Relaxed structures: Zr3Ge3N8

One point defect at a time was put into Zr3Ge3N8: N vacancy (next to 3 Ge); N vacancy (next to 1 Ge and 2 Zr); Ge vacancy. The perfect cell has 28 atoms. Its lattice was held, and the atoms relaxed.

Zr3Ge3N8 (R3), relaxed in PBE (Quantum ESPRESSO):
{"group": "R3", "cell": {"a": 10.077, "c": 6.578}, "sites": [["Ge", "9b", 0.0421, 0.2106, 0.0941], ["N", "3a", 0, 0, 0.0568], ["N", "3a", 0, 0, 0.5356], ["N", "9b", 0.0114, 0.5294, 0.9588], ["N", "9b", 0.0188, 0.472, 0.5071], ["Zr", "9b", 0.0636, 0.8423, 0.5758]]}

A neutral N vacancy (next to 3 Ge) in Zr3Ge3N8 (R3), 28-atom cell, spin-polarized, relaxed in PBE (Quantum ESPRESSO):
{"group": "R3", "cell": {"a": 10.077, "c": 13.155}, "sites": [["Ge", "9b", 0.1595, 0.711, 0.2135], ["Ge", "9b", 0.1693, 0.7117, 0.7141], ["N", "3a", 0, 0, 0.0291], ["N", "3a", 0, 0, 0.275], ["N", "3a", 0, 0, 0.7585], ["N", "9b", 0.1351, 0.7906, 0.0872], ["N", "9b", 0.1362, 0.7775, 0.5867], ["N", "9b", 0.1453, 0.343, 0.8121], ["N", "9b", 0.146, 0.3369, 0.3141], ["Zr", "9b", 0.1773, 0.445, 0.4532], ["Zr", "9b", 0.1793, 0.4425, 0.9554]]}

A neutral N vacancy (next to 1 Ge and 2 Zr) in Zr3Ge3N8 (R3), 28-atom cell, spin-polarized, relaxed in PBE (Quantum ESPRESSO):
27
Lattice="0 5.8178 4.385 5.0383 2.9089 -4.385 -5.0383 2.9089 -4.385" pbc="T T T"
Zr 0.426 4 -5.999
N -0.046 5.997 -5.742
N 2.304 7.453 -4.185
N 0.31 3.051 -4.144
N -2.649 6.924 -4.038
N -2.454 3.86 -3.288
N 3.084 4.772 -3.263
N -0.375 8.856 -3.313
Ge -0.617 3.967 -2.814
Ge 1.909 6.227 -2.836
Ge -1.293 7.273 -2.806
N 0.002 5.809 -2.603
N 2.383 1.557 -1.943
N 2.464 9.886 -1.846
Zr -3.663 4.453 -1.666
Zr 3.022 3.466 -1.566
N -0.288 3.065 -1.163
N 2.577 6.801 -1.156
N -2.301 7.426 -1.15
Ge 4.504 6.806 -0.749
Ge -1.223 1.457 -0.614
Ge -3.149 9.075 -0.61
Zr -1.931 6.375 0.637
Zr 1.449 7.152 0.564
Zr 0.358 3.824 0.654
N -0.015 5.81 0.893
N 0.015 5.821 4.049

A neutral Ge vacancy in Zr3Ge3N8 (R3), 28-atom cell, spin-polarized, relaxed in PBE (Quantum ESPRESSO):
27
Lattice="0 5.8178 4.385 5.0383 2.9089 -4.385 -5.0383 2.9089 -4.385" pbc="T T T"
N -1.896 4.665 -6.747
N -0.04 8.849 -6.378
Zr -1.591 6.606 -6.096
Zr 0.263 4.072 -6.004
N 0.252 6.042 -5.507
Ge 3.604 4.369 -5.045
N 0.07 2.96 -4.221
N -2.579 6.668 -4.239
N 2.458 7.612 -3.907
N 2.7 4.686 -3.433
N -0.474 8.714 -3.364
N -2.386 4.009 -3.04
Ge -1.327 7.017 -2.92
Ge -0.581 3.939 -2.757
Ge 1.88 6.243 -2.823
N 0.059 5.753 -2.591
N 2.347 9.96 -2.002
Zr -3.449 4.701 -1.44
N -2.322 6.793 -1.383
N -0.272 2.918 -1.165
N 2.375 6.632 -1.041
Ge 4.187 6.868 -0.59
N 4.567 8.631 -0.065
Zr 0.431 3.942 0.559
Zr -1.748 6.627 0.589
Zr 1.508 7.351 0.687
N 0.133 5.906 0.998
